Crystal record: MgLa6Si (P4/mmm)

MgLa6Si was derived from MgLa6Al (P4/mmm; itself made from La3Al by substitution) by replacing Al by Si.

Method
We optimised the atoms and lattice with plane-wave PBEsol, keeping the symmetry. For comparison we relaxed it with the machine-learned potential PET-OMAD-S and r2SCAN.

Computing times, on virtual CPUs of a shared Intel Xeon (Granite Rapids) server
Method | k-points | One run
PBEsol | 8×8×4 | 2 min on 1 CPU
r2SCAN | 8×8×4 | 2.3 min on 1 CPU
PET-OMAD-S | n/a | under 1 s on 1 CPU
One run is the wall time to compute the 8-atom cell from scratch, at fixed geometry with those k-points, plus any analysis of its bands, orbitals and charges, which differs between methods.

The density of states is a broadened average over interpolated bands, and can be 20% or more from the value at the Fermi level itself.

Properties
Formation energy (eV/atom): PBEsol gives −0.171, PET-OMAD-S gives −0.284, r2SCAN gives −0.174
Volume per atom (Å³): PBEsol gives 29.26, PET-OMAD-S gives 29.48, r2SCAN gives 31.24
Bulk modulus (GPa): PET-OMAD-S gives 38
Density of states at E_F (states/eV per atom): PBEsol gives 1.32, r2SCAN gives 1.34

It has no band gap in PBEsol, and the states at the Fermi level are mainly La d.

Stability
At 0 K, PET-OMAD-S finds it unstable, with imaginary vibration in a supercell of 32 atoms (down to 46i cm⁻¹).

Structure
data_MgLa6Si
_symmetry_space_group_name_H-M 'P4/mmm'
_symmetry_Int_Tables_number 123
_cell_length_a 4.909
_cell_length_b 4.909
_cell_length_c 9.714
_cell_angle_alpha 90
_cell_angle_beta 90
_cell_angle_gamma 90
loop_
_atom_site_label
_atom_site_fract_x
_atom_site_fract_y
_atom_site_fract_z
Mg1 0 0 0.5
Si1 0 0 0
La1 0.5 0.5 0
La2 0 0.5 0.2332
La3 0.5 0.5 0.5